Computed properties of RuTiSn (P63/mmc)

This crystal was derived from CuTiSn (P63mc) by replacing Cu by Ru.

We optimised the atoms and lattice with plane-wave PBE in GPAW, keeping the symmetry. For comparison we relaxed it with the machine-learned potential PET-OMat-S.

Computing times, on virtual CPUs of a shared server
Method | k-points | One run
PBE (GPAW) | 11×11×7 | 2.7 min on 4 CPUs
r2SCAN (VASP) | 11×11×7 | not given
PET-OMat-S | n/a | under 1 s on 1 CPU
One run is the wall time to compute the 6-atom cell from scratch, at fixed geometry with those k-points, plus any analysis of its bands, orbitals and charges, which differs between methods.

A machine-learned potential finds that this structure, once disturbed, distorts and gains at least 34 meV per atom. The density of states is a broadened average over interpolated bands, and can be 20% or more from the value at the Fermi level itself.

{"space_group": "P63/mmc (No. 194)", "abc_angstrom": [4.606, 4.606, 5.515], "angles": [90, 90, 120], "sites": [["Ti", "2a", 0, 0, 0], ["Ru", "2d", 0.6667, 0.3333, 0.25], ["Sn", "2c", 0.3333, 0.6667, 0.25]]}

At 0 K, PET-OMat-S finds it unstable, with imaginary vibration at the zone centre (down to 86i cm⁻¹).

Property | Method and value
Formation energy (eV/atom) | PBE gives −0.345, PET-OMat-S gives −0.317
Volume per atom (Å³) | PBE gives 16.89, PET-OMat-S gives 16.94
Density of states at E_F (states/eV per atom) | PBE gives 0.68

It has no band gap in PBE, and the states at the Fermi level are mainly Ti d and Ru d.